Relaxed structures: Mo2SSe3

Sheets with different numbers of (100) layers were taken from layered Mo2SSe3, stacked as in the bulk. Indices refer to the conventional cell of the ordered crystal (Cm). On the hexagonal axes of the simpler crystal in which S and Se aren't told apart, (100) is of the type {0001}. Each sheet stands free in vacuum, and its atoms and in-plane lattice relaxed.

Mo2SSe3 (Cm), relaxed in PBE+D3(BJ) (VASP):
{"group": "Cm", "cell": {"a": 12.644, "b": 3.25, "c": 5.625, "beta": 98.42}, "sites": [["Mo", "2a", 0.4971, 0, 0.1694], ["Mo", "2a", 0.4975, 0.5, 0.6622], ["S", "2a", 0.3759, 0.5, 0.2925], ["Se", "2a", 0.1311, 0.5, 0.8778], ["Se", "2a", 0.1342, 0, 0.3761], ["Se", "2a", 0.3631, 0, 0.7884]]}

Mo2SSe3 (Cm), relaxed in optB88-vdW (CP2K):
{"group": "Cm", "cell": {"a": 13.145, "b": 3.31, "c": 5.729, "beta": 98.17}, "sites": [["Mo", "2a", 0.0026, 0, 0.3383], ["Mo", "2a", 0.0027, 0.5, 0.8302], ["S", "2a", 0.1193, 0, 0.7056], ["Se", "2a", 0.1324, 0.5, 0.2096], ["Se", "2a", 0.3703, 0.5, 0.6255], ["Se", "2a", 0.3738, 0, 0.1245]]}

A sheet of Mo2SSe3 (Cm), 1 layer, relaxed in PBE+D3(BJ) (VASP):
6
Lattice="5.6236 0 0 0 3.2494 0 0 0 16.3916" pbc="T T F"
Se 4.689 1.625 6.487
S 1.873 0 6.663
Mo 3.732 0 8.179
Mo 0.954 1.625 8.181
Se 1.873 0 9.893
Se 4.688 1.625 9.858

A sheet of Mo2SSe3 (Cm), 1 layer, relaxed in optB88-vdW (CP2K):
6
Lattice="5.7145 0 0 0 3.3016 0 0 0 16.3916" pbc="T T F"
Se 4.764 1.651 6.479
S 1.903 0 6.663
Mo 3.79 0 8.177
Mo 0.972 1.651 8.182
Se 1.904 0 9.901
Se 4.763 1.651 9.86

A sheet of Mo2SSe3 (Cm), 2 layers, relaxed in PBE+D3(BJ) (VASP):
12
Lattice="5.6235 0 0 0 3.2493 0 0 0 22.6457" pbc="T T F"
Se 4.686 1.625 6.474
S 1.873 0 6.647
Mo 3.729 0 8.166
Mo 0.955 1.625 8.163
Se 4.691 1.625 9.839
Se 1.866 0 9.878
Se 3.764 0 12.765
S 0.948 1.625 12.93
Mo 0.031 0 14.45
Mo 2.806 1.625 14.448
Se 3.764 0 16.127
Se 0.948 1.625 16.162

A sheet of Mo2SSe3 (Cm), 2 layers, relaxed in optB88-vdW (CP2K):
12
Lattice="5.7215 0 0 0 3.3055 0 0 0 22.6457" pbc="T T F"
Se 4.767 1.653 6.35
S 1.905 0 6.532
Mo 3.791 0 8.048
Mo 0.973 1.653 8.049
Se 4.771 1.653 9.725
Se 1.9 0 9.77
Se 3.831 0 12.871
S 0.966 1.653 13.046
Mo 0.036 0 14.565
Mo 2.853 1.653 14.563
Se 3.83 0 16.244
Se 0.965 1.653 16.284

A sheet of Mo2SSe3 (Cm), 3 layers, relaxed in PBE+D3(BJ) (VASP):
18
Lattice="5.6236 0 0 0 3.2494 0 0 0 28.8997" pbc="T T F"
Se 4.683 1.625 6.463
S 1.871 0 6.635
Mo 3.727 0 8.154
Mo 0.952 1.625 8.151
Se 4.689 1.625 9.827
Se 1.864 0 9.866
Se 3.762 0 12.752
S 0.949 1.625 12.915
Mo 0.032 0 14.432
Mo 2.804 1.625 14.436
Se 3.768 0 16.107
Se 0.942 1.625 16.147
Se 2.841 1.625 19.03
S 0.025 0 19.196
Mo 1.883 0 20.714
Mo 4.732 1.625 20.715
Se 0.024 0 22.427
Se 2.841 1.625 22.392

A sheet of Mo2SSe3 (Cm), 3 layers, relaxed in optB88-vdW (CP2K):
18
Lattice="5.724 0 0 0 3.3068 0 0 0 28.8997" pbc="T T F"
Se 4.769 1.653 6.225
S 1.906 0 6.407
Mo 3.793 0 7.922
Mo 0.974 1.653 7.923
Se 1.901 0 9.644
Se 4.773 1.653 9.599
Se 3.831 0 12.742
S 0.967 1.653 12.915
Mo 0.036 0 14.433
Mo 2.852 1.653 14.433
Se 3.835 0 16.11
Se 0.961 1.653 16.155
Se 2.889 1.653 19.251
S 0.023 0 19.426
Mo 1.911 0 20.942
Mo 4.816 1.653 20.945
Se 2.888 1.653 22.623
Se 0.023 0 22.664
